Relaxed structures: InAlN2

The amount of O in InAlN2 was varied, by putting it in place of one N atom (site 2 of 2) in cells of 32 and 16 atoms. In each cell the atoms and the lattice relaxed.

InAlN2 (Pna21), relaxed in PBEsol+D3 (SIESTA):
{"group": "Pna2_1", "cell": {"a": 5.705, "b": 6.624, "c": 5.37}, "sites": [["Al", "4a", 0.0769, 0.1256, 0.0045], ["In", "4a", 0.091, 0.6236, 0.003], ["N", "4a", 0.0596, 0.1036, 0.3556], ["N", "4a", 0.1037, 0.6468, 0.4069]]}

O substituting for N (site 2 of 2) in InAlN2 (Pna21), 6.25% O, relaxed in r2SCAN (VASP):
32
Lattice="-5.714 0.0151 -5.3884 5.7121 -0.012 -5.3863 0.0168 -6.6746 5.3893" pbc="T T T"
Al -0.398 -0.853 -8.037
N 2.521 -2.663 -6.169
N -0.347 -0.686 -6.17
N -0.587 -4.323 -5.882
In 3.36 -0.814 -5.463
Al 0.433 -5.836 -5.358
In 0.519 -2.513 -5.372
In -2.342 -0.811 -5.356
N 0.311 -6.002 -3.476
N -2.502 -3.998 -3.482
N 3.204 -4.012 -3.479
N -5.113 -2.343 -3.189
N 0.625 -2.333 -3.188
N -2.257 -0.971 -3.173
O 3.506 -1.076 -3.145
In -3.385 -5.786 -2.664
In 2.337 -5.842 -2.7
In -0.505 -4.155 -2.676
Al -3.285 -2.486 -2.673
Al -0.423 -0.835 -2.669
Al 2.422 -2.537 -2.649
N 2.534 -2.65 -0.781
N -0.332 -0.689 -0.779
N -3.443 -5.681 -0.482
N 2.266 -5.681 -0.499
N -0.588 -4.323 -0.492
Al 0.441 -5.835 0.021
Al -2.409 -4.162 0.026
Al 3.306 -4.174 0.023
In 0.522 -2.516 0.012
N 0.354 -5.991 1.909
In -0.511 -4.169 2.708

O substituting for N (site 2 of 2) in InAlN2 (Pna21), 6.25% O, relaxed in PBE (VASP):
32
Lattice="-5.7647 0.0139 -5.4392 5.7629 -0.0109 -5.4372 0.0153 -6.7252 5.4401" pbc="T T T"
Al -0.4 -0.858 -8.113
N 2.542 -2.684 -6.229
N -0.349 -0.691 -6.229
N -0.594 -4.357 -5.938
In 3.392 -0.821 -5.52
Al 0.437 -5.88 -5.408
In 0.524 -2.533 -5.421
In -2.362 -0.819 -5.407
N 0.316 -6.048 -3.51
N -2.524 -4.029 -3.516
N 3.232 -4.041 -3.513
N -5.158 -2.361 -3.219
N 0.63 -2.351 -3.219
O 3.534 -1.077 -3.177
N -2.276 -0.981 -3.204
In 2.357 -5.886 -2.723
In -3.424 -5.822 -2.685
In -0.51 -4.188 -2.698
Al 2.44 -2.557 -2.673
Al -3.316 -2.505 -2.699
Al -0.427 -0.842 -2.695
N 2.555 -2.672 -0.789
N -0.333 -0.694 -0.788
N -3.475 -5.724 -0.486
N 2.285 -5.723 -0.502
N -0.594 -4.357 -0.496
Al 0.444 -5.88 0.021
Al -2.429 -4.195 0.026
Al 3.336 -4.206 0.023
In 0.528 -2.535 0.014
N 0.355 -6.038 1.925
In -0.519 -4.2 2.737

O substituting for N (site 2 of 2) in InAlN2 (Pna21), 6.25% O, relaxed in PBEsol+D3 (SIESTA):
32
Lattice="-5.7076 0.0151 -5.3985 5.7048 -0.0105 -5.3955 0.0164 -6.6532 5.3999" pbc="T T T"
Al -0.4 -0.848 -8.05
N 2.514 -2.649 -6.182
N -0.347 -0.688 -6.179
N -0.583 -4.304 -5.9
In 3.357 -0.811 -5.454
Al 0.437 -5.816 -5.368
In 0.519 -2.504 -5.375
In -2.338 -0.808 -5.365
N 0.312 -5.975 -3.483
N -2.494 -3.989 -3.488
N 3.202 -4.002 -3.486
N -5.111 -2.341 -3.201
N 0.617 -2.328 -3.201
O 3.496 -1.066 -3.154
N -2.26 -0.963 -3.189
In -3.382 -5.769 -2.664
In 2.332 -5.822 -2.696
In -0.504 -4.14 -2.672
Al -3.286 -2.478 -2.678
Al 2.41 -2.531 -2.651
Al -0.43 -0.831 -2.674
N 2.527 -2.637 -0.78
N -0.333 -0.692 -0.782
N -3.435 -5.665 -0.489
N 2.267 -5.664 -0.505
N -0.583 -4.305 -0.498
Al 0.445 -5.815 0.022
Al 3.307 -4.16 0.024
Al -2.401 -4.149 0.025
In 0.522 -2.507 0.021
N 0.354 -5.966 1.911
In -0.514 -4.155 2.721

O substituting for N (site 2 of 2) in InAlN2 (Pna21), 12.5% O, relaxed in r2SCAN (VASP):
16
Lattice="0.0169 -0.024 5.3911 5.7139 -0.0439 0.018 -0.0511 6.7107 -0.0298" pbc="T T T"
Al 0.4 0.853 0.01
Al 3.268 2.516 0.015
In 0.476 4.194 0.004
N 0.273 0.665 1.897
N 3.19 2.668 1.895
N 0.608 4.339 2.192
O 3.526 5.523 2.264
In 2.315 0.831 2.658
In 5.176 2.468 2.714
Al 2.408 4.126 2.738
Al 5.297 5.788 2.737
N 2.506 4.021 4.613
N 5.335 5.952 4.609
N 2.241 0.992 4.861
N 5.11 2.309 4.9
In 3.31 5.895 5.359

O substituting for N (site 2 of 2) in InAlN2 (Pna21), 12.5% O, relaxed in PBE (VASP):
16
Lattice="0.0125 -0.0178 5.4485 5.766 -0.0381 0.0134 -0.0444 6.7577 -0.0221" pbc="T T T"
Al 0.407 0.855 0.015
Al 3.305 2.533 0.019
In 0.488 4.219 0.009
N 0.279 0.671 1.917
N 3.222 2.695 1.915
N 0.613 4.373 2.215
O 3.55 5.588 2.286
In 2.327 0.856 2.701
In 5.224 2.494 2.747
Al 2.427 4.164 2.767
Al 5.349 5.839 2.766
N 2.527 4.049 4.658
N 5.392 6.005 4.654
N 2.261 1.003 4.927
N 5.154 2.333 4.951
In 3.348 5.935 5.406

O substituting for N (site 2 of 2) in InAlN2 (Pna21), 12.5% O, relaxed in PBEsol+D3 (SIESTA):
16
Lattice="0.0217 -0.0296 5.4032 5.7098 -0.038 0.0233 -0.0444 6.6806 -0.037" pbc="T T T"
Al 0.408 0.85 0.007
Al 3.273 2.506 0.011
In 0.478 4.175 0.009
N 0.283 0.665 1.898
N 3.202 2.647 1.896
N 0.608 4.311 2.185
O 3.517 5.516 2.28
In 2.319 0.821 2.663
In 5.181 2.464 2.732
Al 2.403 4.101 2.746
Al 5.3 5.768 2.746
N 2.503 4.001 4.623
N 5.342 5.92 4.62
N 2.247 0.987 4.851
N 5.116 2.302 4.905
In 3.316 5.866 5.375
